Relaxed structures: Ru2CoAl3

The amount of Fe in Ru2CoAl3 was varied, by putting it in place of one Co atom in cells of 48 and 24 atoms. In each cell the atoms and the lattice relaxed.

Ru2CoAl3 (I4/mmm), relaxed in PBEsol:
{"group": "I4/mmm", "cell": {"a": 4.141, "c": 17.634}, "sites": [["Al", "4d", 0, 0.5, 0.25], ["Al", "8g", 0, 0.5, 0.0856], ["Co", "4e", 0, 0, 0.332], ["Ru", "2a", 0, 0, 0], ["Ru", "2b", 0, 0, 0.5], ["Ru", "4e", 0, 0, 0.1688]]}

Ru2CoAl3 (I4/mmm), relaxed in HSE06:
{"group": "I4/mmm", "cell": {"a": 4.136, "c": 17.595}, "sites": [["Al", "4d", 0, 0.5, 0.25], ["Al", "8g", 0, 0.5, 0.0849], ["Co", "4e", 0, 0, 0.3323], ["Ru", "2a", 0, 0, 0], ["Ru", "2b", 0, 0, 0.5], ["Ru", "4e", 0, 0, 0.1689]]}

Ru2CoAl3 (I4/mmm), relaxed in HSE12s:
{"group": "I4/mmm", "cell": {"a": 4.132, "c": 17.494}, "sites": [["Al", "4d", 0, 0.5, 0.25], ["Al", "8g", 0, 0.5, 0.0839], ["Co", "4e", 0, 0, 0.3323], ["Ru", "2a", 0, 0, 0], ["Ru", "2b", 0, 0, 0.5], ["Ru", "4e", 0, 0, 0.169]]}

Fe substituting for Co in Ru2CoAl3 (I4/mmm), 12.5% Fe, spin-polarized, relaxed in r2SCAN (doubtful):
48
Lattice="-8.3166 0.0018 -0.0019 -0.0018 8.3166 0.0019 -2.0807 -2.0807 -8.8585" pbc="T T T"
Ru -6.244 -2.075 -8.853
Ru -10.393 2.074 -8.853
Ru -2.077 -2.077 -8.844
Ru -4.161 -0.001 -8.808
Ru -8.319 4.158 -8.808
Al -4.17 2.096 -7.358
Al -6.222 4.148 -7.358
Al -2.1 4.169 -7.356
Al -4.149 6.219 -7.356
Al -6.247 0.01 -7.346
Al -2.074 -0.015 -7.345
Al -8.308 2.072 -7.346
Al -8.333 6.244 -7.345
Co -8.317 0.001 -5.883
Co -4.162 0.002 -5.897
Ru -6.237 2.082 -5.859
Ru -2.084 2.081 -5.906
Co -8.317 4.156 -5.897
Co -4.163 4.155 -5.897
Ru -6.238 6.235 -5.906
Ru -2.084 6.235 -5.799
Al -2.088 0.078 -4.483
Al -2.072 4.08 -4.482
Al -8.24 6.23 -4.483
Al -4.238 6.246 -4.482
Al -6.233 -0.006 -4.429
Al -8.325 2.086 -4.429
Al -4.154 2.072 -4.429
Al -6.246 4.165 -4.429
Ru -8.359 -0.041 -2.985
Ru -4.119 -0.039 -2.987
Co -6.238 2.08 -2.969
Co -2.08 2.079 -2.977
Ru -8.358 4.199 -2.987
Ru -4.119 4.199 -2.993
Co -6.239 6.238 -2.977
Fe -2.078 6.24 -2.945
Al -6.236 -0.009 -1.507
Al -2.082 0.103 -1.453
Al -8.327 2.082 -1.507
Al -4.149 2.078 -1.509
Al -2.078 4.057 -1.456
Al -6.24 4.169 -1.509
Al -8.215 6.236 -1.453
Al -4.261 6.24 -1.456
Ru -2.08 6.238 -0.114
Ru -6.238 2.08 -0.014
Ru -4.164 4.155 -0.003

Fe substituting for Co in Ru2CoAl3 (I4/mmm), 12.5% Fe, spin-polarized, relaxed in PBEsol:
48
Lattice="-8.2894 0.0011 -0.0005 -0.0011 8.2894 0.0005 -2.0726 -2.0726 -8.8211" pbc="T T T"
Ru -6.218 -2.071 -8.818
Ru -4.145 -0.001 -8.792
Ru -2.072 2.071 -8.818
Ru -8.291 4.146 -8.792
Ru -2.074 6.217 -8.812
Al -6.225 0.006 -7.308
Al -2.066 -0.006 -7.307
Al -8.285 2.066 -7.308
Al -4.15 2.087 -7.315
Al -6.203 4.14 -7.315
Al -2.088 4.15 -7.313
Al -8.297 6.225 -7.307
Al -4.141 6.203 -7.313
Co -8.29 0.001 -5.857
Co -4.145 0.001 -5.866
Ru -2.075 2.074 -5.861
Co -8.29 4.145 -5.866
Co -4.146 4.145 -5.864
Ru -6.217 6.216 -5.861
Ru -6.216 2.075 -5.841
Ru -2.075 6.216 -5.808
Al -6.217 0.001 -4.411
Al -2.075 0.036 -4.433
Al -8.289 2.073 -4.411
Al -4.145 2.071 -4.411
Al -6.22 4.145 -4.411
Al -2.07 4.109 -4.433
Al -8.255 6.216 -4.433
Al -4.181 6.22 -4.433
Ru -8.307 -0.016 -2.972
Ru -4.13 -0.015 -2.975
Co -6.218 2.073 -2.956
Co -2.072 2.072 -2.966
Ru -8.306 4.161 -2.975
Ru -4.128 4.162 -2.977
Co -6.218 6.218 -2.966
Fe -2.074 6.217 -2.938
Al -6.216 -0.003 -1.508
Al -2.074 0.056 -1.489
Al -8.293 2.074 -1.508
Al -4.142 2.073 -1.51
Al -6.218 4.149 -1.51
Al -2.072 4.089 -1.489
Al -8.235 6.216 -1.489
Al -4.202 6.219 -1.489
Ru -2.073 6.218 -0.077
Ru -6.218 2.073 -0.01
Ru -4.145 4.145 -0.003

Fe substituting for Co in Ru2CoAl3 (I4/mmm), 12.5% Fe, spin-polarized, relaxed in HSE06 (doubtful):
48
Lattice="-8.3869 0.0022 -0.0019 -0.0022 8.3869 0.0019 -2.0982 -2.0982 -8.8502" pbc="T T T"
Ru -6.294 -2.094 -8.843
Ru -4.197 -0.001 -8.811
Ru -10.483 2.096 -8.843
Ru -6.296 2.093 -8.845
Ru -8.391 4.192 -8.811
Ru -2.098 6.291 -8.823
Al -6.308 0.007 -7.415
Al -2.084 -0.012 -7.413
Al -8.382 2.081 -7.415
Al -4.202 2.125 -7.421
Al -6.264 4.187 -7.421
Al -2.128 4.203 -7.414
Al -8.402 6.305 -7.413
Al -4.186 6.261 -7.414
Co -8.381 0.008 -5.885
Co -4.203 0.007 -5.891
Ru -6.289 2.101 -5.864
Ru -2.101 2.096 -5.905
Co -8.382 4.186 -5.891
Co -4.202 4.187 -5.899
Ru -6.293 6.288 -5.905
Ru -2.101 6.288 -5.803
Al -2.094 0.08 -4.485
Al -2.101 4.111 -4.487
Al -8.309 6.295 -4.485
Al -4.278 6.288 -4.487
Al -6.294 0.009 -4.401
Al -8.38 2.095 -4.401
Al -4.203 2.099 -4.399
Al -6.29 4.186 -4.399
Ru -8.444 -0.055 -2.973
Ru -4.137 -0.058 -2.983
Co -6.291 2.098 -2.961
Co -2.098 2.097 -2.967
Ru -8.447 4.253 -2.983
Ru -4.137 4.252 -2.978
Co -6.293 6.291 -2.967
Fe -2.101 6.288 -2.961
Al -4.202 2.096 -1.451
Al -6.294 4.187 -1.451
Al -6.29 0.01 -1.447
Al -2.098 0.079 -1.384
Al -8.38 2.099 -1.447
Al -2.095 4.115 -1.384
Al -8.31 6.291 -1.384
Al -4.274 6.294 -1.384
Ru -2.098 6.291 -0.099
Ru -6.29 2.099 -0.015

Fe substituting for Co in Ru2CoAl3 (I4/mmm), 12.5% Fe, spin-polarized, relaxed in HSE12s (doubtful):
48
Lattice="-8.3987 0 -0.0005 0 8.3987 0.0005 -2.1002 -2.1002 -8.8891" pbc="T T T"
Ru -6.303 -2.097 -8.886
Ru -4.199 0 -8.863
Ru -10.496 2.095 -8.886
Ru -6.303 2.095 -8.881
Ru -8.398 4.2 -8.863
Ru -2.097 6.302 -8.862
Al -6.306 0.003 -7.48
Al -2.093 -0.005 -7.477
Al -8.396 2.092 -7.48
Al -4.202 2.125 -7.48
Al -6.274 4.196 -7.48
Al -2.125 4.203 -7.478
Al -8.404 6.306 -7.477
Al -4.195 6.274 -7.478
Co -8.389 0.009 -5.921
Co -4.209 0.009 -5.926
Ru -6.298 2.1 -5.901
Ru -2.1 2.099 -5.931
Co -8.389 4.19 -5.926
Co -4.208 4.191 -5.932
Ru -6.299 6.299 -5.931
Ru -2.101 6.298 -5.85
Al -2.101 0.069 -4.5
Al -2.104 4.129 -4.503
Al -8.329 6.298 -4.5
Al -4.269 6.295 -4.503
Al -6.298 0.014 -4.41
Al -8.385 2.101 -4.41
Al -4.213 2.101 -4.413
Al -6.298 4.186 -4.413
Ru -8.46 -0.061 -2.979
Ru -4.137 -0.065 -2.986
Co -6.299 2.099 -2.964
Co -2.1 2.099 -2.966
Ru -8.463 4.262 -2.986
Ru -4.139 4.26 -2.984
Co -6.3 6.298 -2.966
Fe -2.099 6.299 -2.967
Al -6.3 0.014 -1.429
Al -2.099 0.062 -1.366
Al -8.385 2.099 -1.429
Al -4.213 2.098 -1.431
Al -2.1 4.139 -1.368
Al -6.301 4.185 -1.431
Al -8.337 6.3 -1.366
Al -4.26 6.298 -1.368
Ru -2.099 6.3 -0.084
Ru -6.299 2.1 -0.004

Fe substituting for Co in Ru2CoAl3 (I4/mmm), 25% Fe, spin-polarized, relaxed in r2SCAN:
24
Lattice="-4.176 4.176 0 4.1729 4.1729 0 -2.0865 -2.0865 -8.8204" pbc="T T T"
Ru -2.088 2.088 -8.812
Ru 2.086 2.086 -8.804
Ru -0.002 4.174 -8.74
Al -2.057 -0.018 -7.322
Al -4.194 2.119 -7.322
Al 0.018 2.057 -7.322
Al -2.119 4.194 -7.322
Co 0 0 -5.872
Ru -2.088 2.088 -5.901
Co -0.002 4.174 -5.882
Ru 2.086 2.086 -5.761
Al -2.092 0.076 -4.451
Al -4.1 2.084 -4.451
Al -0.076 2.092 -4.451
Al -2.084 4.1 -4.451
Ru 0 0 -2.972
Co -2.088 2.088 -2.963
Ru -0.002 4.174 -2.975
Fe 2.086 2.086 -2.939
Al -0.094 2.089 -1.458
Al -2.087 4.082 -1.458
Al 2.084 4.266 -1.458
Al 0.09 6.26 -1.458
Ru 2.086 2.086 -0.122

Fe substituting for Co in Ru2CoAl3 (I4/mmm), 25% Fe, spin-polarized, relaxed in PBEsol:
24
Lattice="-4.1484 4.1484 0 4.1455 4.1455 0 -2.0727 -2.0727 -8.8265" pbc="T T T"
Ru -2.074 2.074 -8.822
Ru 2.073 2.073 -8.82
Ru -0.001 4.147 -8.792
Al -2.06 -0.008 -7.315
Al -4.156 2.088 -7.315
Al 0.008 2.06 -7.315
Al -2.088 4.156 -7.315
Co 0 0 -5.867
Ru -2.074 2.074 -5.874
Co -0.001 4.147 -5.875
Ru 2.073 2.073 -5.816
Al -2.075 0.032 -4.43
Al -4.117 2.073 -4.43
Al -0.032 2.075 -4.43
Al -2.073 4.117 -4.43
Ru 0 0 -2.973
Co -2.074 2.074 -2.964
Fe 2.073 2.073 -2.963
Ru -0.001 4.147 -2.974
Al -0.036 2.074 -1.494
Al -2.074 4.112 -1.494
Al 2.071 4.182 -1.494
Al 0.034 6.22 -1.494
Ru 2.073 2.073 -0.046

Fe substituting for Co in Ru2CoAl3 (I4/mmm), 25% Fe, spin-polarized, relaxed in HSE06 (doubtful):
24
Lattice="-4.1974 4.1974 0 4.2016 4.2016 0 -2.1008 -2.1008 -8.8203" pbc="T T T"
Ru -2.099 2.099 -8.811
Ru 2.101 2.101 -8.789
Ru 0.002 4.2 -8.731
Al -2.04 -0.017 -7.382
Al 0.017 2.04 -7.382
Al -4.215 2.157 -7.382
Al -2.157 4.215 -7.382
Co 0 0 -5.88
Ru -2.099 2.099 -5.911
Co 0.002 4.199 -5.878
Ru 2.101 2.101 -5.757
Al -2.075 0.087 -4.443
Al -4.111 2.122 -4.443
Al -0.087 2.075 -4.443
Al -2.122 4.111 -4.443
Co -2.099 2.099 -2.957
Ru 0.002 4.2 -2.99
Ru 0 0 -2.949
Fe 2.101 2.101 -2.944
Al -0.095 2.104 -1.406
Al -2.093 4.103 -1.406
Al 2.097 4.296 -1.406
Al 0.099 6.295 -1.406
Ru 2.101 2.101 -0.141

Fe substituting for Co in Ru2CoAl3 (I4/mmm), 25% Fe, spin-polarized, relaxed in HSE12s (doubtful):
24
Lattice="-4.2073 4.2073 0 4.2068 4.2068 0 -2.1034 -2.1034 -8.8737" pbc="T T T"
Ru -2.104 2.104 -8.87
Ru 2.103 2.103 -8.839
Ru 0 4.207 -8.808
Al -2.063 -0.007 -7.456
Al -4.214 2.144 -7.456
Al 0.007 2.063 -7.456
Al -2.144 4.214 -7.456
Co 0 0 -5.921
Ru -2.104 2.104 -5.941
Co 0 4.207 -5.921
Ru 2.103 2.103 -5.819
Al -2.099 0.069 -4.473
Al -4.138 2.108 -4.473
Al -0.069 2.099 -4.473
Al -2.108 4.138 -4.473
Ru 0 0 -2.972
Co -2.104 2.104 -2.964
Fe 2.103 2.103 -2.958
Ru 0 4.207 -2.988
Al -0.067 2.104 -1.384
Al -2.104 4.14 -1.384
Al 2.103 4.274 -1.384
Al 0.067 6.31 -1.384
Ru 2.103 2.103 -0.106
